Relaxed structures: NbP

Biaxial strain was applied to NbP in the (100) plane. Positive strain is tensile. The atoms and the rest of the lattice relaxed, so that the only stress is the imposed one.

NbP (I41md), -0.75% biaxial strain in the (100) plane, relaxed in PBEsol (GPAW):
{"group": "Imm2", "cell": {"a": 3.295, "b": 3.341, "c": 11.199}, "sites": [["Nb", "2a", 0, 0, 0.7506], ["Nb", "2b", 0, 0.5, 0.5002], ["P", "2a", 0, 0, 0.3325], ["P", "2b", 0, 0.5, 0.082]]}

NbP (I41md), +0.75% biaxial strain in the (100) plane, relaxed in PBEsol (GPAW):
{"group": "Imm2", "cell": {"a": 3.299, "b": 3.344, "c": 11.369}, "sites": [["Nb", "2a", 0, 0, 0.7503], ["Nb", "2b", 0, 0.5, 0.4998], ["P", "2a", 0, 0, 0.1676], ["P", "2b", 0, 0.5, 0.9171]]}
